Relaxed structures: GeSi5N8

The amount of C in GeSi5N8 was varied, by putting it in place of one N atom (site 7 of 8) in cells of 28 and 14 atoms. In each cell the atoms and the lattice relaxed.

C substituting for N (site 7 of 8) in GeSi5N8 (Pm), 6.25% C, spin-polarized, relaxed in PBEsol (VASP):
28
Lattice="0 -5.9142 0 7.7096 0 0.0304 -3.8147 2.9571 6.6856" pbc="T T T"
N 5.259 -2.949 0.206
N 5.259 -0.008 0.206
Si 5.196 -4.436 1.162
Si 5.287 -1.479 1.182
Si 2.222 -4.436 1.614
Si 2.275 -1.479 1.606
N 1.437 -2.942 2.061
N 1.437 -0.015 2.061
C -1.038 -4.436 2.207
N 3.831 -4.436 2.238
N -1.001 -1.479 2.186
N 3.891 -1.479 2.235
Si -0.179 -2.92 2.726
Si -0.179 -0.037 2.726
Si 4.09 -1.479 3.957
Si 4.078 1.479 3.954
N 4.887 -2.962 4.422
N 0.086 -2.927 4.445
N 0.086 -0.03 4.445
N 4.887 0.005 4.422
N 2.516 -1.479 4.714
N 2.504 1.479 4.714
Si 1.669 -2.956 5.155
Si 1.669 -0.001 5.155
Ge -1.376 -2.956 5.539
Ge -1.376 -0.001 5.539
N -1.457 -1.479 6.579
N -1.43 1.479 6.571

C substituting for N (site 7 of 8) in GeSi5N8 (Pm), 12.5% C, spin-polarized, relaxed in PBEsol (VASP):
14
Lattice="0 -2.9766 0 -7.7315 0 -0.0665 3.7944 0 -6.6917" pbc="T T T"
N 1.318 0 -6.537
Si 1.314 -1.488 -5.572
Si -1.672 -1.488 -5.135
N -2.463 0 -4.674
C -4.942 -1.488 -4.557
N -0.063 -1.488 -4.501
Si -4.079 0 -3.998
Si 0.178 -1.488 -2.782
N -3.823 0 -2.276
N 0.989 0 -2.314
N -1.395 -1.488 -2.013
Si -2.237 0 -1.575
Ge -5.303 0 -1.204
N -5.382 -1.488 -0.17
